FePb2 (Fmmm)

FePb2 was built from FeSn2 (I4/mcm) by replacing Sn by Pb.

How was it computed?
We optimised the atoms and lattice with plane-wave PBEsol in our DFT code, keeping the symmetry. For comparison we relaxed it with the hybrid HSE06 (our DFT code) and the machine-learned potential SevenNet-l3i5.

Computing times, on virtual CPUs of a shared AMD EPYC server
Method | k-points | One run
PBEsol (our DFT code) | 7×7×3 | 63 s on 1 CPU
v2-sregTM (VASP) | 7×7×3 | not given
r2SCAN (our DFT code) | 7×7×3 | 42 s on 2 CPUs
HSE06 (our DFT code) | 7×7×3 | 48 s on 16 CPUs
SevenNet-l3i5 | n/a | under 1 s on 1 CPU
PBEsol+DMFT (w2dynamics) | 8×8×8 | not given
One run is the wall time to compute the 12-atom cell from scratch, at fixed geometry with those k-points, plus any analysis of its bands, orbitals and charges, which differs between methods. DMFT's k-points and times are for primitive cells, which can have fewer atoms, and one run covers its bands and all the iterations of its loop.

To within 0.02 Å, the relaxed crystal has the higher symmetry I4/mcm. In a test of crystals so near a higher symmetry, about one in twenty had stopped over 1 meV per atom short of its minimum. HSE06 tends to make a metal's bands too wide and its moments too large, so a GGA is often nearer to measurement. The density of states is a broadened average over interpolated bands, and can be 20% or more from the value at the Fermi level itself. Bulk FePb2 was computed with one antiparallel order, which can lower its symmetry. At its relaxed geometry under PBEsol, the parallel order ends within 15 meV per magnetic atom, so the true order is left open.

Where are the atoms?
Orthorhombic, Fmmm (No. 69), with a = 5.448 Å, b = 9.611 Å, c = 9.655 Å
Fe 8f (1/4, 1/4, 1/4)
Pb 8h (0, 0.337, 0), 8i (0, 0, 0.163)

What does the calculation predict?
Property | Method and value
Formation energy (eV/atom) | PBEsol gives 0.303, HSE06 gives 0.217, SevenNet-l3i5 gives 0.328
Volume per atom (Å³) | PBEsol gives 21.07, HSE06 gives 23.69, SevenNet-l3i5 gives 22.32
Bulk modulus (GPa) | PBEsol gives 68
Density of states within 0.4 eV of E_F (states/eV per atom) | PBEsol gives 0.79, HSE06 gives 0.49
Shear modulus (GPa) | PBEsol gives 39
Debye temperature from elasticity (K) | PBEsol gives 214

It has no band gap in PBEsol, and the states at the Fermi level are mainly Fe d. It has none in HSE06 either. Dynamical mean-field theory (PBEsol+DMFT in w2dynamics; U = 6.6 eV and J = 0.82 eV on Fe d) describes the paramagnet at 600 K. Such results depend on U and J. The paramagnet is a metal whose carriers scatter strongly off the large moments of Fe, so no mass enhancement is given. It has unscreened d moments of up to 2.1 μB.

What is known of its stability?
At 0 K, PBEsol finds no imaginary vibration at the zone centre, though r2SCAN in our DFT code finds it unstable, with imaginary vibration at the zone centre (down to 349i cm⁻¹). In PBEsol it is unstable against its elements.